Tb5Ni2Bi (I4/mcm)

The starting structure is Materials Project mp-1208428.

VASP relaxed the atoms and the lattice in PBE, with PBE PAW potentials (Ni_pv, Tb_3, Bi), a 520 eV cutoff, Gaussian smearing of 0.1 eV and 5×5×5 k-points along the computed cell's own vectors. The spins are collinear and spin–orbit coupling is left out, so no moment has an orbital part. An atom's moment is the part within a sphere round it, so the atoms' moments needn't add up to the cell's.

Computing times, on virtual CPUs of a shared Intel Xeon server
Method | k-points | Work | Runs | Total CPU time
PBE (VASP) | 5×5×5 | 1 cell of 16 atoms, relaxed | 5 | 4.7 h
A total includes any relaxation, mostly from another method's geometry, and further runs for band edges, spin states, other properties or references, whose cells and meshes can differ.

The 4f electrons of Tb are frozen in the core, as in Tb³⁺, so no computed moment includes theirs. By Hund's rules the free ion has 9 μB, from spin and orbit together, and a crystal's field can lower that. The PBE formation energy is against the pure elements, each relaxed by the same method, and has no fitted corrections. In a test on known compounds, such values lay typically 0.05 eV per atom from measured enthalpies, and over 0.18 in one case of ten. It doesn't show whether the crystal is stable against other compounds.

Property | Method and value
Net spin moment of the 16-atom cell, without the 4f electrons of Tb | PBE gives 0.00 μB
Formation energy | PBE gives −0.452 eV/atom
Volume | PBE gives 25.29 Å³ per atom

In PBE the state given has no atom with a moment of 0.1 μB or more, and no gap or one of under 0.1 eV. Its spins started with sizes of 1.5 μB on Ni. The crystal was first relaxed from a start with parallel spins, and two other patterns of signs were then tried at that geometry. Both ended with much the same moments as the first. An order that wasn't tried may lie lower. The relaxation kept the symmetry of the atoms and their starting spins. Any distortions of under 0.02 Å were then averaged out.

The crystal is tetragonal, I4/mcm (No. 140), with a = 7.737 Å, c = 13.518 Å. These and the sites are of the conventional cell, and the computed one has 16 atoms.

Element | Site | Position | Spin moment in PBE, without the 4f electrons of Tb (μB)
Ni | 8h | 0.1314, 0.3686, 0 | 0.00
Tb | 4c | 0, 0, 0 | 0.00
Tb | 16l | 0.3442, 0.1558, 0.1339 | 0.00
Bi | 4a | 0, 0, 1/4 | 0.00